Relaxed structures: WS2

A uniaxial stress strained WS2 along [1-100]. Positive strain is tensile. The atoms and the rest of the lattice relaxed, so that the only stress is the imposed one.

WS2 (R3m), -1.2% uniaxial strain along [1-100], relaxed in r2SCAN+D3(BJ) (VASP):
{"group": "Cm", "cell": {"a": 5.426, "b": 3.18, "c": 6.466, "beta": 106.48}, "sites": [["S", "2a", 0.0804, 0.5, 0.7455], ["S", "2a", 0.251, 0.5, 0.2504], ["W", "2a", 0.4999, 0.5, 0.998]]}

WS2 (R3m), +1.2% uniaxial strain along [1-100], relaxed in r2SCAN+D3(BJ) (VASP):
{"group": "Cm", "cell": {"a": 5.558, "b": 3.163, "c": 6.437, "beta": 106.55}, "sites": [["S", "2a", 0.2506, 0, 0.7501], ["S", "2a", 0.4169, 0, 0.254], ["W", "2a", 0.0012, 0, 0.002]]}

WS2 (R3m), +1.2% uniaxial strain along [1-100], relaxed in r2SCAN+rVV10 (VASP):
{"group": "Cm", "cell": {"a": 5.554, "b": 3.16, "c": 6.477, "beta": 106.43}, "sites": [["S", "2a", 0.2512, 0, 0.7516], ["S", "2a", 0.4163, 0, 0.2525], ["W", "2a", 0.0012, 0, 0.002]]}

WS2 (R3m), +2.4% uniaxial strain along [1-100], relaxed in r2SCAN+D3(BJ) (VASP):
{"group": "Cm", "cell": {"a": 5.624, "b": 3.155, "c": 6.424, "beta": 106.64}, "sites": [["S", "2a", 0.2512, 0, 0.7503], ["S", "2a", 0.4159, 0, 0.2538], ["W", "2a", 0.0016, 0, 0.002]]}

WS2 (R3m), +2.4% uniaxial strain along [1-100], other dimensions held, relaxed in r2SCAN+D3(BJ) (VASP):
{"group": "Cm", "cell": {"a": 5.624, "b": 3.171, "c": 6.464, "beta": 106.86}, "sites": [["S", "2a", 0.2503, 0, 0.7519], ["S", "2a", 0.417, 0, 0.2522], ["W", "2a", 0.0015, 0, 0.002]]}
